Relaxed structures: Rh2Ni2AsP

One point defect at a time was put into Rh2Ni2AsP: As vacancy; Rh-on-As antisite. The perfect cell has 24 atoms. Its lattice was held, and the atoms relaxed.

A neutral As vacancy in Rh2Ni2AsP (P4mm), 24-atom cell, relaxed in PBEsol:
{"group": "I4mm", "cell": {"a": 7.017, "c": 11.978}, "sites": [["As", "2a", 0, 0, 0.8662], ["As", "4b", 0, 0.5, 0.3689], ["Ni", "8d", 0, 0.2472, 0.4989], ["Ni", "8d", 0, 0.2499, 0.9988], ["P", "8c", 0.2491, 0.2491, 0.1184], ["Rh", "2a", 0, 0, 0.1695], ["Rh", "2a", 0, 0, 0.6698], ["Rh", "4b", 0, 0.5, 0.1713], ["Rh", "8c", 0.2459, 0.2459, 0.307]]}

A neutral Rh-on-As antisite in Rh2Ni2AsP (P4mm), 24-atom cell, spin-polarized, relaxed in PBEsol:
{"group": "I4mm", "cell": {"a": 7.017, "c": 11.978}, "sites": [["As", "2a", 0, 0, 0.8667], ["As", "4b", 0, 0.5, 0.3682], ["Ni", "8d", 0, 0.2507, 0.9982], ["Ni", "8d", 0, 0.2527, 0.505], ["P", "8c", 0.2486, 0.2486, 0.1182], ["Rh", "2a", 0, 0, 0.163], ["Rh", "2a", 0, 0, 0.3665], ["Rh", "2a", 0, 0, 0.6685], ["Rh", "4b", 0, 0.5, 0.1712], ["Rh", "8c", 0.2438, 0.2438, 0.8042]]}
